Relaxed structures: W2MoSi6

Films of W2MoSi6 with (100) faces were cut to different thicknesses. Each has the bulk's composition, and bare surfaces. Indices refer to the conventional cell of the ordered crystal (C2/m). On the tetragonal axes of the simpler crystal in which Mo and W aren't told apart, (100) is of the type {112}. The in-plane lattice was held at the bulk's, and all atoms relaxed.

The (100) surface of W2MoSi6 (C2/m), 5.9 Å film, relaxed in PBE (Quantum ESPRESSO):
9
Lattice="4.5608 0 0 0 4.5452 0 0 0 18.2404" pbc="T T F"
Si 2.28 2.953 6.383
W 0 2.353 7.286
Si 2.28 1.127 7.838
Si 0 0.039 8.411
Mo 2.28 3.43 9.12
Si 0 2.276 9.829
Si 2.28 1.188 10.403
W 0 4.507 10.954
Si 2.28 3.908 11.858

The (100) surface of W2MoSi6 (C2/m), 11.8 Å film, relaxed in PBE (Quantum ESPRESSO):
18
Lattice="4.5608 0 0 0 4.5452 0 0 0 24.1597" pbc="T T F"
Si 2.28 3.021 6.395
W 0 2.377 7.245
Si 2.28 1.171 7.855
Si 0 0.056 8.364
Mo 2.28 3.455 9.147
Si 0 2.326 9.77
Si 2.28 1.175 10.427
W 0 0.043 11.093
Si 2.28 3.439 11.732
Si 0 2.307 12.427
W 2.28 1.157 13.067
Si 0 0.026 13.733
Si 2.28 3.42 14.39
Mo 0 2.291 15.012
Si 2.28 1.144 15.796
Si 0 0.029 16.305
W 2.28 3.368 16.915
Si 0 2.725 17.765

The (100) surface of W2MoSi6 (C2/m), 17.8 Å film, relaxed in PBE (Quantum ESPRESSO):
27
Lattice="4.5608 0 0 0 4.5452 0 0 0 30.079" pbc="T T F"
Si 2.28 3.025 6.393
W 0 2.384 7.247
Si 2.28 1.177 7.855
Si 0 0.062 8.356
Mo 2.28 3.46 9.15
Si 0 2.336 9.77
Si 2.28 1.185 10.421
W 0 0.049 11.1
Si 2.28 3.459 11.733
Si 0 2.321 12.418
W 2.28 1.177 13.072
Si 0 0.049 13.72
Si 2.28 3.446 14.387
Mo 0 2.315 15.04
Si 2.28 1.185 15.692
Si 0 0.036 16.359
W 2.28 3.453 17.007
Si 0 2.31 17.661
Si 2.28 1.171 18.346
W 0 0.036 18.979
Si 2.28 3.446 19.658
Si 0 2.294 20.309
Mo 2.28 1.171 20.929
Si 0 0.023 21.723
Si 2.28 3.454 22.224
W 0 2.247 22.832
Si 2.28 1.606 23.686
